Relaxed structures: PbTe

Biaxial strain was applied to PbTe in the (111) plane. Positive strain is tensile. The atoms and the rest of the lattice relaxed, so that the only stress is the imposed one.

PbTe (Fm-3m), +0.8% biaxial strain in the (111) plane, relaxed in LDA (VASP):
{"group": "R-3m", "cell": {"a": 4.554, "c": 10.971}, "sites": [["Pb", "3b", 0, 0, 0.5], ["Te", "3a", 0, 0, 0]]}

PbTe (Fm-3m), +1.6% biaxial strain in the (111) plane, relaxed in LDA (VASP):
{"group": "R-3m", "cell": {"a": 4.59, "c": 10.873}, "sites": [["Pb", "3b", 0, 0, 0.5], ["Te", "3a", 0, 0, 0]]}

PbTe (Fm-3m), +2.4% biaxial strain in the (111) plane, relaxed in LDA (VASP):
{"group": "R-3m", "cell": {"a": 4.627, "c": 10.775}, "sites": [["Pb", "3b", 0, 0, 0.5], ["Te", "3a", 0, 0, 0]]}

PbTe (Fm-3m), +2.4% biaxial strain in the (111) plane, other dimensions held, relaxed in LDA (VASP):
{"group": "R-3m", "cell": {"a": 4.627, "c": 11.067}, "sites": [["Pb", "3b", 0, 0, 0.5], ["Te", "3a", 0, 0, 0]]}
